Relaxed structures: TaRu3B

In TaRu3B, one Ta atom in 8 was replaced by Nb, Mo or W. All runs used one cell of 40 atoms, in which the atoms and the lattice relaxed.

TaRu3B (Pm-3m), relaxed in r2SCAN+D3(BJ):
{"group": "Pm-3m", "cell": {"a": 4.028}, "sites": [["B", "1b", 0.5, 0.5, 0.5], ["Ru", "3c", 0, 0.5, 0.5], ["Ta", "1a", 0, 0, 0]]}

TaRu3B (Pm-3m), relaxed in HSE12:
{"group": "Pm-3m", "cell": {"a": 4.015}, "sites": [["B", "1b", 0.5, 0.5, 0.5], ["Ru", "3c", 0, 0.5, 0.5], ["Ta", "1a", 0, 0, 0]]}

TaRu3B (Pm-3m), relaxed in HSE06:
{"group": "Pm-3m", "cell": {"a": 4.022}, "sites": [["B", "1b", 0.5, 0.5, 0.5], ["Ru", "3c", 0, 0.5, 0.5], ["Ta", "1a", 0, 0, 0]]}

Nb substituting for Ta in TaRu3B (Pm-3m), 1 in 8, relaxed in r2SCAN:
{"group": "Pm-3m", "cell": {"a": 8.086}, "sites": [["B", "8g", 0.2499, 0.2499, 0.2499], ["Nb", "1a", 0, 0, 0], ["Ru", "12i", 0, 0.2503, 0.2503], ["Ru", "12j", 0.2501, 0.2501, 0.5], ["Ta", "1b", 0.5, 0.5, 0.5], ["Ta", "3c", 0, 0.5, 0.5], ["Ta", "3d", 0, 0, 0.5]]}

Nb substituting for Ta in TaRu3B (Pm-3m), 1 in 8, relaxed in PBEsol:
{"group": "Pm-3m", "cell": {"a": 8.053}, "sites": [["B", "8g", 0.2499, 0.2499, 0.2499], ["Nb", "1a", 0, 0, 0], ["Ru", "12i", 0, 0.2502, 0.2502], ["Ru", "12j", 0.2501, 0.2501, 0.5], ["Ta", "1b", 0.5, 0.5, 0.5], ["Ta", "3c", 0, 0.5, 0.5], ["Ta", "3d", 0, 0, 0.5]]}

Nb substituting for Ta in TaRu3B (Pm-3m), 1 in 8, relaxed in r2SCAN+D3(BJ):
{"group": "Pm-3m", "cell": {"a": 8.058}, "sites": [["B", "8g", 0.2499, 0.2499, 0.2499], ["Nb", "1a", 0, 0, 0], ["Ru", "12i", 0, 0.2503, 0.2503], ["Ru", "12j", 0.2501, 0.2501, 0.5], ["Ta", "1b", 0.5, 0.5, 0.5], ["Ta", "3c", 0, 0.5, 0.5], ["Ta", "3d", 0, 0, 0.5]]}

Nb substituting for Ta in TaRu3B (Pm-3m), 1 in 8, relaxed in HSE06:
{"group": "Pm-3m", "cell": {"a": 8.044}, "sites": [["B", "8g", 0.2499, 0.2499, 0.2499], ["Nb", "1a", 0, 0, 0], ["Ru", "12i", 0, 0.2501, 0.2501], ["Ru", "12j", 0.2501, 0.2501, 0.5], ["Ta", "1b", 0.5, 0.5, 0.5], ["Ta", "3c", 0, 0.5, 0.5], ["Ta", "3d", 0, 0, 0.5]]}

Mo substituting for Ta in TaRu3B (Pm-3m), 1 in 8, relaxed in r2SCAN:
{"group": "Pm-3m", "cell": {"a": 8.078}, "sites": [["B", "8g", 0.2502, 0.2502, 0.2502], ["Mo", "1a", 0, 0, 0], ["Ru", "12i", 0, 0.2474, 0.2474], ["Ru", "12j", 0.2496, 0.2496, 0.5], ["Ta", "1b", 0.5, 0.5, 0.5], ["Ta", "3c", 0, 0.5, 0.5], ["Ta", "3d", 0, 0, 0.5]]}

Mo substituting for Ta in TaRu3B (Pm-3m), 1 in 8, relaxed in PBEsol:
{"group": "Pm-3m", "cell": {"a": 8.047}, "sites": [["B", "8g", 0.2502, 0.2502, 0.2502], ["Mo", "1a", 0, 0, 0], ["Ru", "12i", 0, 0.2473, 0.2473], ["Ru", "12j", 0.2496, 0.2496, 0.5], ["Ta", "1b", 0.5, 0.5, 0.5], ["Ta", "3c", 0, 0.5, 0.5], ["Ta", "3d", 0, 0, 0.5]]}

Mo substituting for Ta in TaRu3B (Pm-3m), 1 in 8, relaxed in r2SCAN+D3(BJ):
{"group": "Pm-3m", "cell": {"a": 8.051}, "sites": [["B", "8g", 0.2502, 0.2502, 0.2502], ["Mo", "1a", 0, 0, 0], ["Ru", "12i", 0, 0.2474, 0.2474], ["Ru", "12j", 0.2496, 0.2496, 0.5], ["Ta", "1b", 0.5, 0.5, 0.5], ["Ta", "3c", 0, 0.5, 0.5], ["Ta", "3d", 0, 0, 0.5]]}

Mo substituting for Ta in TaRu3B (Pm-3m), 1 in 8, relaxed in HSE06:
{"group": "Pm-3m", "cell": {"a": 8.036}, "sites": [["B", "8g", 0.2502, 0.2502, 0.2502], ["Mo", "1a", 0, 0, 0], ["Ru", "12i", 0, 0.2471, 0.2471], ["Ru", "12j", 0.2496, 0.2496, 0.5], ["Ta", "1b", 0.5, 0.5, 0.5], ["Ta", "3c", 0, 0.5, 0.5], ["Ta", "3d", 0, 0, 0.5]]}

W substituting for Ta in TaRu3B (Pm-3m), 1 in 8, relaxed in r2SCAN:
{"group": "Pm-3m", "cell": {"a": 8.078}, "sites": [["B", "8g", 0.2504, 0.2504, 0.2504], ["Ru", "12i", 0, 0.2469, 0.2469], ["Ru", "12j", 0.2494, 0.2494, 0.5], ["Ta", "1b", 0.5, 0.5, 0.5], ["Ta", "3c", 0, 0.5, 0.5], ["Ta", "3d", 0, 0, 0.5], ["W", "1a", 0, 0, 0]]}

W substituting for Ta in TaRu3B (Pm-3m), 1 in 8, relaxed in PBEsol:
{"group": "Pm-3m", "cell": {"a": 8.046}, "sites": [["B", "8g", 0.2504, 0.2504, 0.2504], ["Ru", "12i", 0, 0.2469, 0.2469], ["Ru", "12j", 0.2494, 0.2494, 0.5], ["Ta", "1b", 0.5, 0.5, 0.5], ["Ta", "3c", 0, 0.5, 0.5], ["Ta", "3d", 0, 0, 0.5], ["W", "1a", 0, 0, 0]]}

W substituting for Ta in TaRu3B (Pm-3m), 1 in 8, relaxed in r2SCAN+D3(BJ):
{"group": "Pm-3m", "cell": {"a": 8.05}, "sites": [["B", "8g", 0.2504, 0.2504, 0.2504], ["Ru", "12i", 0, 0.247, 0.247], ["Ru", "12j", 0.2494, 0.2494, 0.5], ["Ta", "1b", 0.5, 0.5, 0.5], ["Ta", "3c", 0, 0.5, 0.5], ["Ta", "3d", 0, 0, 0.5], ["W", "1a", 0, 0, 0]]}

W substituting for Ta in TaRu3B (Pm-3m), 1 in 8, relaxed in HSE12:
{"group": "Pm-3m", "cell": {"a": 8.022}, "sites": [["B", "8g", 0.2504, 0.2504, 0.2504], ["Ru", "12i", 0, 0.2468, 0.2468], ["Ru", "12j", 0.2494, 0.2494, 0.5], ["Ta", "1b", 0.5, 0.5, 0.5], ["Ta", "3c", 0, 0.5, 0.5], ["Ta", "3d", 0, 0, 0.5], ["W", "1a", 0, 0, 0]]}

W substituting for Ta in TaRu3B (Pm-3m), 1 in 8, relaxed in HSE06:
{"group": "Pm-3m", "cell": {"a": 8.036}, "sites": [["B", "8g", 0.2504, 0.2504, 0.2504], ["Ru", "12i", 0, 0.2468, 0.2468], ["Ru", "12j", 0.2494, 0.2494, 0.5], ["Ta", "1b", 0.5, 0.5, 0.5], ["Ta", "3c", 0, 0.5, 0.5], ["Ta", "3d", 0, 0, 0.5], ["W", "1a", 0, 0, 0]]}
